Relaxed structures: TiAu

In TiAu, every Au atom was replaced by Cu or Ag. Each began in the structure of TiAu, and the atoms and the lattice relaxed within its symmetry.

TiCu (P4/nmm), relaxed in rev-vdW-DF2 (CP2K):
{"group": "P4/nmm", "origin": 2, "cell": {"a": 3.115, "c": 5.88}, "sites": [["Cu", "2c", 0.25, 0.25, 0.3882], ["Ti", "2c", 0.25, 0.25, 0.8557]]}

TiAg (P4/nmm), relaxed in rev-vdW-DF2 (CP2K):
{"group": "P4/nmm", "origin": 2, "cell": {"a": 3.24, "c": 6.461}, "sites": [["Ag", "2c", 0.25, 0.25, 0.37], ["Ti", "2c", 0.25, 0.25, 0.8754]]}

TiCu (P4/nmm), held on the lattice of TiAu, relaxed in PBEsol (our DFT code):
{"group": "P4/nmm", "origin": 2, "cell": {"a": 3.306, "c": 6.01}, "sites": [["Cu", "2c", 0.25, 0.25, 0.3876], ["Ti", "2c", 0.25, 0.25, 0.8539]]}

TiCu (P4/nmm), held on the lattice of TiAu, relaxed in r2SCAN (our DFT code):
{"group": "P4/nmm", "origin": 2, "cell": {"a": 3.325, "c": 6.089}, "sites": [["Cu", "2c", 0.25, 0.25, 0.3882], ["Ti", "2c", 0.25, 0.25, 0.8537]]}

TiCu (P4/nmm), held on the lattice of TiAu, relaxed in rev-vdW-DF2 (CP2K):
{"group": "P4/nmm", "origin": 2, "cell": {"a": 3.332, "c": 6.054}, "sites": [["Cu", "2c", 0.25, 0.25, 0.3849], ["Ti", "2c", 0.25, 0.25, 0.8553]]}
